Monoclinic SrTiF5 from first principles

This crystal was derived from CaTiF5 (C2/c) by replacing Ca by Sr.

How was it computed?
Our DFT code relaxed the cell in HSE06, with our DFT code's soft PAW datasets, plane waves to 420 eV, Gaussian smearing of 0.02 eV, and energies, forces and stresses corrected to twice the k-points along each axis by r2SCAN's change. That geometry also served for G0W0@r2SCAN (VASP). A copy was also relaxed with r2SCAN (our DFT code).

Computing times, on virtual CPUs of a shared AMD EPYC server
Method | k-points | One run
HSE06 (our DFT code) | 3×3×2 | 60 s on 2 CPUs
r2SCAN (our DFT code) | 5×5×4 | 2.1 min on 1 CPU
HLE17 (VASP) | 5×5×4 | not given
r2SCAN+rVV10 (our DFT code) | 5×5×4 | 68 s on 1 CPU
G0W0@r2SCAN (VASP) | 2×2×2 | not given
PBEsol+DMFT (w2dynamics) | 6×6×6 | not given
One run is the wall time to compute the 14-atom cell from scratch, at fixed geometry with those k-points, plus any analysis of its bands, orbitals and charges, which differs between methods. Semilocal runs correct the energies, forces and stresses of HSE06 (our DFT code) for a coarse k-mesh, and a single run's time leaves them out. DMFT's k-points and times are for primitive cells, which can have fewer atoms, and one run covers its bands and all the iterations of its loop.

The G0W0@r2SCAN gap is rough, as its basis and k-mesh aren't fully converged. The HSE06 k-mesh is coarse, which can put its gap about 0.05 eV off. Bulk SrTiF5 was computed with parallel spins. At its relaxed geometry under PBEsol, the lower of two antiparallel starts ends within 15 meV per magnetic atom, so the true order is left open. A review of the runs doubts the band gap from PBEsol+DMFT (w2dynamics), as the run may have ended in a false, metastable or unconverged electronic or spin state.

Where are the atoms?
The crystal is monoclinic (C2/c). Its primitive cell in POSCAR format:
SrTiF5
1.0
4.7237 -3.4219 0.0201
4.7237 3.4219 0.0201
-3.3593 0 7.1994
F Sr Ti
10 2 2
Direct
0.9256 0.0744 0.25
0.0744 0.9256 0.75
0.7173 0.2998 0.9722
0.2827 0.7002 0.0278
0.7002 0.2827 0.5278
0.2998 0.7173 0.4722
0.2044 0.2353 0.6119
0.7956 0.7647 0.3881
0.7647 0.7956 0.8881
0.2353 0.2044 0.1119
0.5437 0.4563 0.25
0.4563 0.5437 0.75
0 0 0
0 0 0.5

What is known of its stability?
At 0 K, HSE06 finds no imaginary vibration at the zone centre.

What does the calculation predict?
Method | Band gap (eV) | Formation energy (eV/atom) | Spin moment per atom (μB) | Volume per atom (Å³)
HSE06 | 3.26 | −3.866 | 0.14 | 16.66
G0W0@r2SCAN | 4.86 | n/a | n/a | n/a
r2SCAN | 0.93 | −3.908 | 0.14 | 16.52

Local-orbital PBEsol in the program CP2K has no result, as it didn't converge within the allowed steps. Dynamical mean-field theory (PBEsol+DMFT in w2dynamics; U = 4.6 eV and J = 0.57 eV on Ti d; a static U of 12 eV on F p) describes the paramagnet at 600 K. Such results depend on U and J, and a gap is typically 0.6 eV off. The paramagnet is an insulator, whose states are 93% Ti d just below the gap and 94% just above. It has a gap of about 0.6 eV and unscreened d moments of up to 1.0 μB.